Relaxed structures: CuGaBr4

In CuGaBr4, a fraction x of the Ga atoms was replaced by Al. Every composition used one cell of 12 atoms with 2 of these sites, and the atoms and the lattice relaxed.

CuGaBr4 (C2), relaxed in PBEsol (VASP):
{"group": "C2", "cell": {"a": 8.123, "b": 10.509, "c": 5.745, "beta": 134.98}, "sites": [["Br", "4c", 0.239, 0.6232, 0.499], ["Br", "4c", 0.2399, 0.8768, 0.9787], ["Cu", "2a", 0, 0.0001, 0], ["Ga", "2b", 0, 0.75, 0.5]]}

CuGaBr4 (C2), relaxed in LDA (GPAW):
{"group": "C2", "cell": {"a": 7.72, "b": 10.54, "c": 5.46, "beta": 134.98}, "sites": [["Br", "4c", 0.2401, 0.6229, 0.4816], ["Br", "4c", 0.2412, 0.3771, 0.0011], ["Cu", "2a", 0, 0, 0], ["Ga", "2b", 0, 0.25, 0.5]]}

Cu2AlGaBr8 (C2), relaxed in LDA (GPAW):
{"group": "C2", "cell": {"a": 7.731, "b": 10.476, "c": 7.733, "beta": 90.01}, "sites": [["Al", "2a", 0, 0.0009, 0], ["Br", "4c", 0.0074, 0.1254, 0.7534], ["Br", "4c", 0.0112, 0.6265, 0.2492], ["Br", "4c", 0.2468, 0.8761, 0.0096], ["Br", "4c", 0.2494, 0.8719, 0.4911], ["Cu", "4c", 0.2462, 0.7501, 0.7514], ["Ga", "2b", 0, 0.4991, 0.5]]}

Cu2AlGaBr8 (C2), relaxed in r2SCAN (VASP):
{"group": "C2", "cell": {"a": 8.199, "b": 10.591, "c": 8.196, "beta": 90.04}, "sites": [["Al", "2b", 0, 0.4985, 0.5], ["Br", "4c", 0.0008, 0.3751, 0.2663], ["Br", "4c", 0.0023, 0.8758, 0.2375], ["Br", "4c", 0.2336, 0.6222, 0.5001], ["Br", "4c", 0.2377, 0.1263, 0.9992], ["Cu", "4c", 0.2455, 0.7505, 0.7502], ["Ga", "2a", 0, 0.0015, 0]]}

CuAlBr4 (C2), relaxed in PBEsol (VASP):
{"group": "C2", "cell": {"a": 8.118, "b": 10.427, "c": 5.741, "beta": 134.99}, "sites": [["Al", "2b", 0, 0.75, 0.5], ["Br", "4c", 0.2362, 0.6251, 0.4977], ["Br", "4c", 0.2385, 0.8749, 0.9746], ["Cu", "2a", 0, 0, 0]]}

CuAlBr4 (C2), relaxed in LDA (GPAW):
{"group": "C2", "cell": {"a": 7.74, "b": 10.413, "c": 5.473, "beta": 134.99}, "sites": [["Al", "2b", 0, 0.75, 0.5], ["Br", "4c", 0.2375, 0.6252, 0.9936], ["Br", "4c", 0.2439, 0.3748, 0.4815], ["Cu", "2a", 0, 0.9999, 0]]}
